Crystal record: MgPb4SnSe5S (Pm)

This crystal was built from MgPb4SnS6 (P2/m; itself made from PbS by substitution) by replacing 83.3% of the S by Se in an ordered pattern.

Method
We optimised the atoms and lattice with plane-wave PBE in VASP, keeping the symmetry. We then ran the hybrid HSE06@PBE (GPAW) on the result. For comparison we relaxed it with the machine-learned potential PET-OMAD-S.

Computing times, on virtual CPUs of a shared server
Method | k-points | One run
PBE (VASP) | 4×6×3 | not given
GLLB-SC (GPAW) | 4×6×3 | 4.2 min on 2 CPUs
HSE06@PBE (GPAW) | 2×4×2 | 4.8 min on 4 CPUs
PET-OMAD-S | n/a | under 1 s on 1 CPU
One run is the wall time to compute the 12-atom cell from scratch, at fixed geometry with those k-points, plus any analysis of its bands, orbitals and charges, which differs between methods.

Spin-orbit coupling is left out of the properties listed below, though the crystal holds Pb. The formation energy's elemental references include the S8 molecule.

Structure
The crystal is monoclinic (Pm). Its primitive cell in extended XYZ format, in Å:
12
Lattice="0 0.0623 7.4109 4.2732 0 0 0 10.5642 0.0513" pbc="T T T"
Mg 2.137 5.148 7.297
Se 0 0.125 3.726
Se 0 6.89 1.238
Se 2.137 0.014 0.007
Se 2.137 3.742 2.346
Se 2.137 6.914 5.132
S 0 3.884 6.349
Sn 0 5.291 3.826
Pb 0 8.796 6.253
Pb 0 1.921 1.19
Pb 2.137 8.657 2.437
Pb 2.137 1.813 4.92

Mg has 2 S at 2.66 and 4 Se at 2.79 to 3.11 Å; Sn has 1 S at 2.89 and 5 Se at 2.98 to 3.04 Å.

Properties
Property | PBE | HSE06@PBE | PET-OMAD-S
Band gap (eV) | 0.19 | 0.45 | n/a
Formation energy (eV/atom) | −0.631 | n/a | −0.624
Volume per atom (Å³) | 27.88 | n/a | 26.29
Bulk modulus (GPa) | n/a | n/a | 49

Stability
At 0 K, PET-OMAD-S finds no imaginary vibration in a supercell of 24 atoms.